Relaxed structures: TiMoN2

Biaxial strain was applied to TiMoN2 in the (0001) plane. Positive strain is tensile. The atoms and the rest of the lattice relaxed, so that the only stress is the imposed one.

TiMoN2 (P3m1), -1% biaxial strain in the (0001) plane, spin-polarized, relaxed in PBE (VASP):
{"group": "P3m1", "cell": {"a": 2.847, "c": 11.171}, "sites": [["Mo", "1a", 0, 0, 0.2532], ["Mo", "1a", 0, 0, 0.9952], ["N", "1b", "1/3", "2/3", 0.1314], ["N", "1b", "1/3", "2/3", 0.3768], ["N", "1c", "2/3", "1/3", 0.623], ["N", "1c", "2/3", "1/3", 0.8705], ["Ti", "1a", 0, 0, 0.5038], ["Ti", "1a", 0, 0, 0.7461]]}

TiMoN2 (P3m1), -2% biaxial strain in the (0001) plane, spin-polarized, relaxed in PBE (VASP):
{"group": "P3m1", "cell": {"a": 2.818, "c": 11.228}, "sites": [["Mo", "1a", 0, 0, 0.2534], ["Mo", "1a", 0, 0, 0.995], ["N", "1b", "1/3", "2/3", 0.1316], ["N", "1b", "1/3", "2/3", 0.3766], ["N", "1c", "2/3", "1/3", 0.6232], ["N", "1c", "2/3", "1/3", 0.8704], ["Ti", "1a", 0, 0, 0.5039], ["Ti", "1a", 0, 0, 0.746]]}

TiMoN2 (P3m1), -3% biaxial strain in the (0001) plane, spin-polarized, relaxed in PBE (VASP):
{"group": "P3m1", "cell": {"a": 2.79, "c": 11.284}, "sites": [["Mo", "1a", 0, 0, 0.2535], ["Mo", "1a", 0, 0, 0.9949], ["N", "1b", "1/3", "2/3", 0.1317], ["N", "1b", "1/3", "2/3", 0.3763], ["N", "1c", "2/3", "1/3", 0.6234], ["N", "1c", "2/3", "1/3", 0.8703], ["Ti", "1a", 0, 0, 0.504], ["Ti", "1a", 0, 0, 0.7458]]}

TiMoN2 (P3m1), -3% biaxial strain in the (0001) plane, other dimensions held, spin-polarized, relaxed in PBE (VASP):
{"group": "P3m1", "cell": {"a": 2.79, "c": 11.116}, "sites": [["Mo", "1a", 0, 0, 0.2535], ["Mo", "1a", 0, 0, 0.9951], ["N", "1b", "1/3", "2/3", 0.1309], ["N", "1b", "1/3", "2/3", 0.3775], ["N", "1c", "2/3", "1/3", 0.6235], ["N", "1c", "2/3", "1/3", 0.8696], ["Ti", "1a", 0, 0, 0.5039], ["Ti", "1a", 0, 0, 0.7459]]}
